Relaxed structures: Ba2WCuO6

Biaxial strain was applied to Ba2WCuO6 in the (001) plane. Positive strain is tensile. Indices refer to the conventional cell of the ordered crystal (I4/mmm). The atoms and the rest of the lattice relaxed, so that the only stress is the imposed one.

Ba2WCuO6 (I4/mmm), -1% biaxial strain in the (001) plane, spin-polarized, relaxed in r2SCAN (VASP):
{"group": "I4/mmm", "cell": {"a": 5.5, "c": 8.873}, "sites": [["Ba", "4d", 0, 0.5, 0.25], ["Cu", "2a", 0, 0, 0], ["O", "4e", 0, 0, 0.283], ["O", "8h", 0.2478, 0.2478, 0.5], ["W", "2b", 0, 0, 0.5]]}

Ba2WCuO6 (I4/mmm), -1% biaxial strain in the (001) plane, spin-polarized, relaxed in PBEsol (VASP):
{"group": "I4/mmm", "cell": {"a": 5.469, "c": 8.798}, "sites": [["Ba", "4d", 0, 0.5, 0.25], ["Cu", "2a", 0, 0, 0], ["O", "4e", 0, 0, 0.2811], ["O", "8h", 0.2486, 0.2486, 0.5], ["W", "2b", 0, 0, 0.5]]}

Ba2WCuO6 (I4/mmm), +1% biaxial strain in the (001) plane, spin-polarized, relaxed in r2SCAN (VASP):
{"group": "I4/mmm", "cell": {"a": 5.611, "c": 8.645}, "sites": [["Ba", "4d", 0, 0.5, 0.25], ["Cu", "2a", 0, 0, 0], ["O", "4e", 0, 0, 0.2783], ["O", "8h", 0.2452, 0.2452, 0.5], ["W", "2b", 0, 0, 0.5]]}

Ba2WCuO6 (I4/mmm), +1% biaxial strain in the (001) plane, spin-polarized, relaxed in PBEsol (VASP):
{"group": "I4/mmm", "cell": {"a": 5.579, "c": 8.465}, "sites": [["Ba", "4d", 0, 0.5, 0.25], ["Cu", "2a", 0, 0, 0], ["O", "4e", 0, 0, 0.2728], ["O", "8h", 0.245, 0.245, 0.5], ["W", "2b", 0, 0, 0.5]]}

Ba2WCuO6 (I4/mmm), +2% biaxial strain in the (001) plane, spin-polarized, relaxed in r2SCAN (VASP):
{"group": "I4/mmm", "cell": {"a": 5.667, "c": 8.524}, "sites": [["Ba", "4d", 0, 0.5, 0.25], ["Cu", "2a", 0, 0, 0], ["O", "4e", 0, 0, 0.2756], ["O", "8h", 0.2437, 0.2437, 0.5], ["W", "2b", 0, 0, 0.5]]}

Ba2WCuO6 (I4/mmm), +2% biaxial strain in the (001) plane, spin-polarized, relaxed in PBEsol (VASP):
{"group": "I4/mmm", "cell": {"a": 5.634, "c": 8.253}, "sites": [["Ba", "4d", 0, 0.5, 0.25], ["Cu", "2a", 0, 0, 0], ["O", "4e", 0, 0, 0.2665], ["O", "8h", 0.2424, 0.2424, 0.5], ["W", "2b", 0, 0, 0.5]]}

Ba2WCuO6 (I4/mmm), +2% biaxial strain in the (001) plane, other dimensions held, spin-polarized, relaxed in r2SCAN (VASP):
{"group": "I4/mmm", "cell": {"a": 5.667, "c": 8.759}, "sites": [["Ba", "4d", 0, 0.5, 0.25], ["Cu", "2a", 0, 0, 0], ["O", "4e", 0, 0, 0.281], ["O", "8h", 0.2443, 0.2443, 0.5], ["W", "2b", 0, 0, 0.5]]}

Ba2WCuO6 (I4/mmm), +2% biaxial strain in the (001) plane, other dimensions held, spin-polarized, relaxed in PBEsol (VASP):
{"group": "I4/mmm", "cell": {"a": 5.634, "c": 8.677}, "sites": [["Ba", "4d", 0, 0.5, 0.25], ["Cu", "2a", 0, 0, 0], ["O", "4e", 0, 0, 0.2782], ["O", "8h", 0.2445, 0.2445, 0.5], ["W", "2b", 0, 0, 0.5]]}
